Relaxed structures: VCr2Pt8

Films of VCr2Pt8 with (001) faces were cut to different thicknesses. Each has the bulk's composition, and bare surfaces. Indices refer to the conventional cell of the ordered crystal (Immm). The in-plane lattice was held at the bulk's, and all atoms relaxed.

VCr2Pt8 (Immm), spin-polarized, relaxed in PBEsol:
{"group": "Immm", "cell": {"a": 3.841, "b": 7.421, "c": 11.508}, "sites": [["Cr", "4i", 0, 0, 0.3294], ["Pt", "4h", 0, 0.2245, 0.5], ["Pt", "4j", 0, 0.5, 0.3411], ["Pt", "8l", 0, 0.2613, 0.1623], ["V", "2a", 0, 0, 0]]}

The (001) surface of VCr2Pt8 (Immm), 5.8 Å film, spin-polarized, relaxed in r2SCAN:
11
Lattice="3.8554 0 0 0 7.6062 0 0 0 16.926" pbc="T T F"
Pt 0 3.803 6.553
Cr 0 0 6.67
Pt 1.928 1.869 6.665
Pt 1.928 5.737 6.665
Pt 0 1.811 8.463
V 1.928 3.803 8.463
Pt 0 5.795 8.463
Cr 0 0 10.256
Pt 1.928 1.869 10.261
Pt 1.928 5.737 10.261
Pt 0 3.803 10.373

The (001) surface of VCr2Pt8 (Immm), 5.8 Å film, spin-polarized, relaxed in PBEsol:
11
Lattice="3.8415 0 0 0 7.4206 0 0 0 16.926" pbc="T T F"
Cr 0 0 6.642
Pt 0 3.71 6.599
Pt 1.921 1.749 6.675
Pt 1.921 5.672 6.675
Pt 0 1.734 8.463
V 1.921 3.71 8.463
Pt 0 5.687 8.463
Cr 0 0 10.284
Pt 1.921 1.749 10.251
Pt 0 3.71 10.327
Pt 1.921 5.672 10.251

The (001) surface of VCr2Pt8 (Immm), 11.5 Å film, spin-polarized, relaxed in r2SCAN:
22
Lattice="3.8554 0 0 0 7.6062 0 0 0 22.6797" pbc="T T F"
Cr 0 0 6.649
Pt 1.928 1.823 6.649
Pt 0 3.803 6.569
Pt 1.928 5.783 6.649
V 1.928 3.803 8.362
Pt 0 1.809 8.467
Pt 0 5.797 8.467
Cr 0 0 10.332
Pt 1.928 1.866 10.336
Pt 0 3.803 10.323
Pt 1.928 5.74 10.336
Pt 0 1.937 12.343
Cr 1.928 3.803 12.348
Pt 0 5.669 12.343
Pt 1.928 0 12.356
Pt 1.928 1.994 14.213
Pt 1.928 5.612 14.213
V 0 0 14.318
Pt 0 1.98 16.031
Cr 1.928 3.803 16.031
Pt 0 5.626 16.031
Pt 1.928 0 16.11

The (001) surface of VCr2Pt8 (Immm), 11.5 Å film, spin-polarized, relaxed in PBEsol:
22
Lattice="3.8415 0 0 0 7.4206 0 0 0 22.6797" pbc="T T F"
Cr 0 0 6.63
Pt 0 3.71 6.621
Pt 1.921 1.702 6.672
Pt 1.921 5.718 6.672
V 1.921 3.71 8.352
Pt 0 1.687 8.491
Pt 0 5.734 8.491
Pt 1.921 1.785 10.335
Pt 0 3.71 10.306
Pt 1.921 5.636 10.335
Cr 0 0 10.422
Pt 0 1.925 12.345
Cr 1.921 3.71 12.258
Pt 0 5.495 12.345
Pt 1.921 0 12.374
Pt 1.921 2.024 14.189
Pt 1.921 5.397 14.189
V 0 0 14.328
Pt 0 2.008 16.007
Cr 1.921 3.71 16.05
Pt 0 5.413 16.007
Pt 1.921 0 16.059

The (001) surface of VCr2Pt8 (Immm), 17.3 Å film, spin-polarized, relaxed in r2SCAN:
33
Lattice="3.8554 0 0 0 7.6062 0 0 0 28.4334" pbc="T T F"
Cr 0 0 6.637
Pt 1.928 1.825 6.634
Pt 0 3.803 6.552
Pt 1.928 5.781 6.634
V 1.928 3.803 8.352
Pt 0 1.811 8.454
Pt 0 5.795 8.454
Cr 0 0 10.32
Pt 1.928 1.857 10.322
Pt 0 3.803 10.307
Pt 1.928 5.749 10.322
Pt 0 1.951 12.325
Cr 1.928 3.803 12.34
Pt 0 5.656 12.325
Pt 1.928 0 12.36
V 0 0 14.217
Pt 1.928 2.002 14.217
Pt 1.928 5.604 14.217
Pt 1.928 0 16.074
Pt 0 1.951 16.109
Cr 1.928 3.803 16.093
Pt 0 5.656 16.109
Cr 0 0 18.114
Pt 1.928 1.857 18.111
Pt 0 3.803 18.126
Pt 1.928 5.749 18.111
Pt 0 1.811 19.98
Pt 0 5.795 19.98
V 1.928 3.803 20.082
Cr 0 0 21.797
Pt 1.928 1.825 21.8
Pt 1.928 5.781 21.8
Pt 0 3.803 21.881

The (001) surface of VCr2Pt8 (Immm), 17.3 Å film, spin-polarized, relaxed in PBEsol:
33
Lattice="3.8415 0 0 0 7.4206 0 0 0 28.4334" pbc="T T F"
Cr 0 0 6.625
Pt 0 3.71 6.623
Pt 1.921 1.709 6.677
Pt 1.921 5.712 6.677
V 1.921 3.71 8.362
Pt 0 1.682 8.493
Pt 0 5.738 8.493
Pt 1.921 1.789 10.334
Pt 0 3.71 10.305
Pt 1.921 5.632 10.334
Cr 0 0 10.431
Pt 0 1.94 12.35
Cr 1.921 3.71 12.277
Pt 0 5.481 12.35
Pt 1.921 0 12.377
V 0 0 14.217
Pt 1.921 2.023 14.217
Pt 1.921 5.398 14.217
Pt 1.921 0 16.056
Pt 0 1.94 16.084
Pt 0 5.481 16.084
Cr 1.921 3.71 16.157
Cr 0 0 18.002
Pt 1.921 1.789 18.1
Pt 0 3.71 18.129
Pt 1.921 5.632 18.1
Pt 0 1.682 19.941
Pt 0 5.738 19.941
V 1.921 3.71 20.071
Cr 0 0 21.808
Pt 1.921 1.709 21.757
Pt 0 3.71 21.811
Pt 1.921 5.712 21.757
